Relaxed structures: Ca2VMnO7

One point defect at a time was put into Ca2VMnO7: O vacancy (site 3 of 5); O vacancy (site 4 of 5); Ca interstitial. The perfect cell has 33 atoms. Its lattice was held, and the atoms relaxed.

A neutral O vacancy (site 3 of 5) in Ca2VMnO7 (Cm), 33-atom cell, spin-polarized, relaxed in HSE06:
32
Lattice="-6.1931 0 -4.7566 -4.5818 -4.6537 4.8338 -4.5818 4.6537 4.8338" pbc="T T T"
O -5.363 0 -3.406
V -5.48 0 -1.736
O -7.203 0 -1.31
O -4.915 -1.4 -1.024
O -4.915 1.4 -1.024
Ca -10.683 -2.845 0.091
Ca -10.683 2.845 0.091
Ca -7.08 -1.852 0.222
Ca -7.08 1.852 0.222
O -9.192 -1.371 1.156
O -1.984 -1.438 1.162
O -9.192 1.371 1.156
O -1.984 1.438 1.162
O -6.47 0 1.489
Mn -9.479 0 2.038
Mn -2.266 0 1.952
O -11.201 0 2.334
O -3.942 0 2.654
V -12.831 0 2.951
V -5.638 0 2.956
O -8.734 0 3.5
O -6.003 -1.383 3.847
O -6.003 1.383 3.847
O -13.097 -1.365 3.878
O -13.097 1.365 3.878
Ca -8.057 -1.843 4.857
Ca -8.057 1.843 4.857
O -10.126 -1.456 5.974
O -10.126 1.456 5.974
O -7.702 0 6.363
Mn -9.904 0 6.781
O -9.775 0 8.453

A neutral O vacancy (site 3 of 5) in Ca2VMnO7 (Cm), 33-atom cell, spin-polarized, relaxed in PBEsol:
32
Lattice="-6.1385 0 -4.7595 -4.5305 -4.6305 4.8223 -4.5305 4.6305 4.8223" pbc="T T T"
O -5.312 0 -3.434
V -5.443 0 -1.747
O -7.17 0 -1.315
O -4.885 -1.417 -1.023
O -4.885 1.417 -1.023
Ca -10.565 -2.832 0.075
Ca -10.565 2.832 0.075
Ca -7.007 -1.849 0.193
Ca -7.007 1.849 0.193
O -9.087 -1.384 1.14
O -9.087 1.384 1.14
O -1.944 -1.439 1.155
O -1.944 1.439 1.155
O -6.444 0 1.459
Mn -2.248 0 1.947
Mn -9.348 0 2.03
O -11.063 0 2.352
O -3.897 0 2.63
V -12.708 0 2.932
V -5.607 0 2.942
O -8.6 0 3.509
O -5.947 -1.4 3.844
O -5.947 1.4 3.844
O -12.982 -1.387 3.859
O -12.982 1.387 3.859
Ca -7.973 -1.839 4.852
Ca -7.973 1.839 4.852
O -10.015 -1.462 5.959
O -10.015 1.462 5.959
O -7.644 0 6.332
Mn -9.778 0 6.758
O -9.658 0 8.435

A neutral O vacancy (site 3 of 5) in Ca2VMnO7 (Cm), 33-atom cell, spin-polarized, relaxed in r2SCAN:
32
Lattice="-6.1964 0 -4.7688 -4.5664 -4.636 4.8229 -4.5664 4.636 4.8229" pbc="T T T"
O -5.339 0 -3.439
V -5.473 0 -1.759
O -7.209 0 -1.332
O -4.921 -1.414 -1.034
O -4.921 1.414 -1.034
Ca -10.665 -2.823 0.07
Ca -10.665 2.823 0.07
Ca -7.071 -1.861 0.192
Ca -7.071 1.861 0.192
O -9.164 -1.382 1.137
O -9.164 1.382 1.137
O -1.951 -1.445 1.177
O -1.951 1.445 1.177
O -6.516 0 1.458
Mn -9.44 0 2.026
Mn -2.252 0 1.975
O -11.172 0 2.304
O -3.957 0 2.582
V -12.814 0 2.913
V -5.656 0 2.925
O -8.708 0 3.51
O -13.09 -1.379 3.843
O -5.999 -1.394 3.832
O -13.09 1.379 3.843
O -5.999 1.394 3.832
Ca -8.032 -1.851 4.856
Ca -8.032 1.851 4.856
O -10.094 -1.467 5.967
O -10.094 1.467 5.967
O -7.697 0 6.335
Mn -9.872 0 6.77
O -9.75 0 8.448

A neutral O vacancy (site 4 of 5) in Ca2VMnO7 (Cm), 33-atom cell, spin-polarized, relaxed in HSE06:
32
Lattice="-6.1931 0 -4.7566 -4.5818 -4.6537 4.8338 -4.5818 4.6537 4.8338" pbc="T T T"
O -5.382 0.044 -3.48
V -5.498 0.044 -1.81
O -7.221 0.044 -1.383
O -4.933 -1.357 -1.098
O -4.933 1.444 -1.098
Ca -10.702 -2.801 0.018
Ca -10.702 2.889 0.018
Ca -7.098 -1.809 0.148
Ca -7.098 1.896 0.148
O -2.003 -1.394 1.088
O -9.209 -1.327 1.083
O -9.209 1.415 1.083
O -6.489 0.044 1.415
Mn -2.284 0.044 1.878
Mn -9.497 0.044 1.964
O -11.22 0.044 2.26
O -3.96 0.044 2.581
V -12.85 0.044 2.877
V -5.656 0.044 2.881
O -8.752 0.044 3.428
O -13.115 -1.321 3.804
O -6.022 -1.339 3.773
O -13.115 1.409 3.804
O -6.022 1.427 3.773
Ca -8.076 -1.799 4.783
Ca -8.076 1.887 4.783
O -6.585 -3.172 5.922
O -10.144 -1.412 5.9
O -10.144 1.5 5.9
O -7.72 0.044 6.289
Mn -9.922 0.044 6.708
O -9.793 0.044 8.38

A neutral O vacancy (site 4 of 5) in Ca2VMnO7 (Cm), 33-atom cell, spin-polarized, relaxed in PBEsol:
32
Lattice="-6.1385 0 -4.7595 -4.5305 -4.6305 4.8223 -4.5305 4.6305 4.8223" pbc="T T T"
O -5.331 0.044 -3.508
V -5.461 0.044 -1.821
O -7.187 0.044 -1.389
O -4.904 -1.374 -1.096
O -4.904 1.461 -1.096
Ca -10.582 -2.789 0.001
Ca -10.582 2.876 0.001
Ca -7.025 -1.805 0.118
Ca -7.025 1.892 0.118
O -1.963 -1.395 1.079
O -9.104 -1.341 1.066
O -9.104 1.429 1.066
O -6.46 0.044 1.387
Mn -2.269 0.044 1.871
Mn -9.366 0.044 1.955
O -11.082 0.043 2.272
O -3.912 0.044 2.565
V -12.725 0.044 2.857
V -5.623 0.044 2.87
O -8.622 0.044 3.436
O -5.966 -1.356 3.77
O -12.999 -1.343 3.784
O -12.999 1.43 3.784
O -5.966 1.443 3.771
Ca -7.992 -1.795 4.777
Ca -7.992 1.882 4.777
O -6.494 -3.148 5.902
O -10.033 -1.419 5.886
O -10.033 1.506 5.886
O -7.663 0.044 6.258
Mn -9.797 0.044 6.685
O -9.677 0.044 8.361

A neutral O vacancy (site 4 of 5) in Ca2VMnO7 (Cm), 33-atom cell, spin-polarized, relaxed in r2SCAN:
32
Lattice="-6.1964 0 -4.7688 -4.5664 -4.636 4.8229 -4.5664 4.636 4.8229" pbc="T T T"
O -5.357 0.044 -3.513
V -5.492 0.044 -1.833
O -7.228 0.044 -1.406
O -4.939 -1.371 -1.108
O -4.939 1.458 -1.108
Ca -10.684 -2.78 -0.004
Ca -10.684 2.867 -0.004
Ca -7.089 -1.818 0.119
Ca -7.089 1.905 0.119
O -1.969 -1.401 1.104
O -9.182 -1.339 1.063
O -9.182 1.426 1.063
O -6.535 0.044 1.384
Mn -2.27 0.044 1.901
Mn -9.458 0.044 1.952
O -11.19 0.044 2.232
O -3.976 0.044 2.507
V -12.832 0.044 2.839
V -5.675 0.044 2.851
O -8.726 0.044 3.436
O -6.018 -1.35 3.758
O -13.109 -1.336 3.769
O -13.109 1.423 3.769
O -6.018 1.438 3.758
Ca -8.051 -1.808 4.782
Ca -8.051 1.895 4.782
O -6.535 -3.148 5.927
O -10.112 -1.424 5.893
O -10.112 1.511 5.893
O -7.715 0.044 6.261
Mn -9.891 0.044 6.696
O -9.769 0.044 8.374

A neutral Ca interstitial in Ca2VMnO7 (Cm), 33-atom cell, spin-polarized, relaxed in HSE06:
34
Lattice="-6.1931 0 -4.7566 -4.5818 -4.6537 4.8338 -4.5818 4.6537 4.8338" pbc="T T T"
O -6.125 0.007 -3.193
V -4.911 0.061 -1.892
O -7.849 0.08 -1.307
O -4.963 -1.378 -1.036
O -8.804 3.178 -1.01
O -5.041 1.414 -0.888
Ca -7.114 -1.826 -0.285
Ca -10.551 -2.844 0.095
Ca -10.808 2.832 0.138
Ca -7.365 1.759 0.159
O -2.163 -1.344 1.078
O -8.952 -1.555 1.216
O -6.008 3.175 1.232
O -9.356 1.345 1.286
O -6.488 -0.124 1.465
Mn -1.981 0.123 1.815
Mn -9.49 -0.128 2.101
O -3.834 0.508 2.096
O -7.991 -4.392 2.245
O -11.338 -0.132 2.51
V -5.409 0.132 2.74
Ca -7.424 -2.159 2.771
V -12.968 -0.087 2.931
O -5.449 -1.292 3.62
O -8.601 -0.342 3.567
O -5.953 1.391 3.726
O -13.211 1.328 3.813
Ca -8.151 1.639 4.792
O -6.487 -3.133 5.718
Ca -8.509 -2.108 5.727
O -10.397 1.502 5.972
O -7.7 -0.055 6.267
Mn -10.503 0.02 6.822
O -9.84 0.033 8.361

A neutral Ca interstitial in Ca2VMnO7 (Cm), 33-atom cell, spin-polarized, relaxed in PBEsol:
34
Lattice="-6.1385 0 -4.7595 -4.5305 -4.6305 4.8223 -4.5305 4.6305 4.8223" pbc="T T T"
O -6.075 0.01 -3.226
V -4.869 0.061 -1.897
O -7.761 0.082 -1.321
O -4.919 -1.394 -1.035
O -8.715 3.127 -1.04
O -4.978 1.428 -0.877
Ca -7.041 -1.792 -0.261
Ca -10.435 -2.822 0.084
Ca -7.294 1.74 0.142
Ca -10.705 2.814 0.119
O -2.158 -1.35 1.05
O -8.862 -1.585 1.24
O -5.984 3.149 1.244
O -9.277 1.357 1.284
O -6.47 -0.129 1.439
Mn -1.955 0.129 1.787
Mn -9.373 -0.128 2.098
O -3.8 0.525 2.083
O -7.875 -4.385 2.229
O -11.183 -0.147 2.431
V -5.377 0.142 2.724
Ca -7.352 -2.182 2.799
V -12.822 -0.087 2.903
O -5.388 -1.293 3.61
O -8.509 -0.37 3.59
O -5.927 1.41 3.722
O -13.044 1.329 3.813
Ca -8.071 1.634 4.767
O -6.426 -3.107 5.643
Ca -8.425 -2.07 5.717
O -10.276 1.512 5.962
O -7.637 -0.029 6.246
Mn -10.374 0.027 6.804
O -9.711 0.033 8.347

A neutral Ca interstitial in Ca2VMnO7 (Cm), 33-atom cell, spin-polarized, relaxed in r2SCAN:
34
Lattice="-6.1964 0 -4.7688 -4.5664 -4.636 4.8229 -4.5664 4.636 4.8229" pbc="T T T"
O -6.13 0.008 -3.219
V -4.911 0.062 -1.914
O -7.861 0.081 -1.326
O -4.965 -1.385 -1.044
O -8.81 3.131 -1.043
O -5.035 1.427 -0.902
Ca -7.101 -1.81 -0.284
Ca -10.53 -2.821 0.078
Ca -7.358 1.747 0.139
Ca -10.797 2.806 0.123
O -2.174 -1.349 1.059
O -8.927 -1.568 1.219
O -6.013 3.146 1.234
O -9.337 1.349 1.291
O -6.504 -0.134 1.437
Mn -1.988 0.132 1.795
Mn -9.468 -0.139 2.106
O -3.836 0.532 2.066
O -7.954 -4.384 2.209
O -11.3 -0.165 2.465
V -5.413 0.147 2.717
Ca -7.394 -2.17 2.779
V -12.946 -0.094 2.902
O -5.425 -1.283 3.609
O -8.571 -0.36 3.584
O -5.968 1.41 3.713
O -13.17 1.325 3.805
Ca -8.137 1.649 4.769
O -6.473 -3.106 5.662
Ca -8.488 -2.063 5.686
O -10.354 1.503 5.957
O -7.675 -0.031 6.242
Mn -10.485 0.017 6.811
O -9.786 0.029 8.346
